Relaxed structures: NaSn5

In NaSn5, one Sn atom in 20 (9-fold site) was replaced by Al or Sb. All runs used one cell of 24 atoms, in which the atoms and the lattice relaxed.

NaSn5 (P-421m), relaxed in PBEsol (VASP):
{"group": "P-42_1m", "cell": {"a": 6.295, "c": 8.832}, "sites": [["Na", "2c", 0, 0.5, 0.7973], ["Sn", "2a", 0, 0, 0], ["Sn", "4e", 0.1577, 0.3423, 0.184], ["Sn", "4e", 0.2488, 0.7488, 0.5002]]}

Al substituting for Sn (9-fold site) in NaSn5 (P-421m), 1 in 20, relaxed in r2SCAN (VASP):
24
Lattice="-6.2604 6.2604 0 -6.2887 -6.2887 -0.0237 6.2906 0.0301 9.0793" pbc="T T T"
Sn -6.273 -6.224 0.028
Sn -9.354 -3.143 0.028
Sn -10.369 -0.979 1.629
Sn -4.14 -1.01 1.616
Sn -8.382 1.009 1.58
Sn -2.152 0.978 1.691
Na -6.286 -3.155 1.892
Na -6.237 3.154 2.001
Al -4.659 -1.529 4.268
Sn -7.88 1.511 4.411
Sn -1.614 1.516 4.511
Sn -4.633 4.757 4.462
Sn -4.727 -4.499 4.608
Sn -7.63 -1.597 4.608
Sn -1.653 -1.625 4.629
Sn -4.755 1.477 4.629
Na -3.536 -0.406 7.095
Na 3.076 -0.055 7.088
Sn 1.044 -4.083 7.423
Sn -0.952 -2.087 7.423
Sn 1.085 2.235 7.466
Sn -0.895 4.216 7.466
Sn 0.055 0.06 9.033
Sn -3.071 3.185 9.033

Al substituting for Sn (9-fold site) in NaSn5 (P-421m), 1 in 20, relaxed in PBEsol (VASP):
24
Lattice="-6.215 6.215 0 -6.2398 -6.2398 -0.0198 6.2407 0.0257 8.9575" pbc="T T T"
Sn -6.231 -6.165 0.048
Sn -9.272 -3.123 0.048
Sn -4.117 -1.01 1.615
Sn -8.317 1.006 1.588
Sn -10.291 -0.969 1.656
Sn -2.142 0.966 1.735
Na -6.242 -3.134 1.791
Na -6.185 3.137 1.869
Al -4.687 -1.58 4.245
Sn -7.774 1.548 4.398
Sn -4.655 -4.534 4.496
Sn -1.691 -1.573 4.515
Sn -7.641 -1.548 4.496
Sn -4.681 1.417 4.515
Sn -1.56 1.548 4.536
Sn -4.64 4.683 4.47
Na -3.547 -0.439 7.057
Na 3.1 -0.008 7.09
Sn -0.947 -2.068 7.292
Sn -5.176 2.16 7.292
Sn 1.088 2.226 7.329
Sn -0.881 4.195 7.329
Sn 0.052 0.066 8.902
Sn -3.041 3.159 8.902

Sb substituting for Sn (9-fold site) in NaSn5 (P-421m), 1 in 20, relaxed in r2SCAN (VASP):
24
Lattice="-6.3715 6.3715 0 -6.3815 -6.3815 -0.0077 6.3818 0.0103 8.8695" pbc="T T T"
Sn -6.405 -0.012 0.014
Sn -0.005 -0.008 0.006
Sn -9.569 3.152 0.014
Sn -3.194 3.181 0.006
Sn -10.573 -1.016 1.593
Sn -4.165 -0.98 1.565
Sn -8.571 0.986 1.626
Sn -2.165 1.021 1.62
Na -6.37 -3.185 1.906
Na -6.38 3.178 1.866
Sb -4.749 -1.563 4.318
Sn -7.982 1.575 4.402
Sn -1.622 1.563 4.42
Sn -4.738 4.82 4.393
Sn -1.494 -1.612 4.46
Sn 1.569 1.62 4.479
Sn -4.797 1.692 4.46
Sn -1.566 4.755 4.479
Na -3.273 -0.087 6.92
Na 3.24 0.054 6.948
Sn 0.999 -4.191 7.276
Sn -1.005 -2.186 7.276
Sn 0.998 2.176 7.286
Sn -1.01 4.184 7.286

Sb substituting for Sn (9-fold site) in NaSn5 (P-421m), 1 in 20, relaxed in PBEsol (VASP):
24
Lattice="-6.3231 6.3231 0 -6.3266 -6.3266 -0.0066 6.3294 0.0062 8.7394" pbc="T T T"
Sn -6.361 -0.008 0.003
Sn -0.01 -0.008 0.016
Sn -9.492 3.124 0.003
Sn -3.17 3.152 0.016
Sn -4.137 -0.975 1.557
Sn -8.501 0.984 1.642
Sn -4.164 5.32 1.622
Sn -2.149 1.013 1.653
Na -6.317 -3.156 1.78
Na -6.331 3.154 1.767
Sn -4.722 -4.763 4.344
Sn -7.925 -1.561 4.344
Sb -4.744 -1.583 4.299
Sn -1.542 -1.551 4.332
Sn -4.712 1.62 4.332
Sn -1.544 -4.706 4.401
Sn 1.579 -1.583 4.402
Sn -1.557 1.605 4.434
Na -3.259 -0.098 6.912
Na 3.233 0.072 6.934
Sn 0.989 -4.167 7.126
Sn -1.005 -2.173 7.126
Sn 0.992 2.157 7.139
Sn -1.004 4.154 7.139
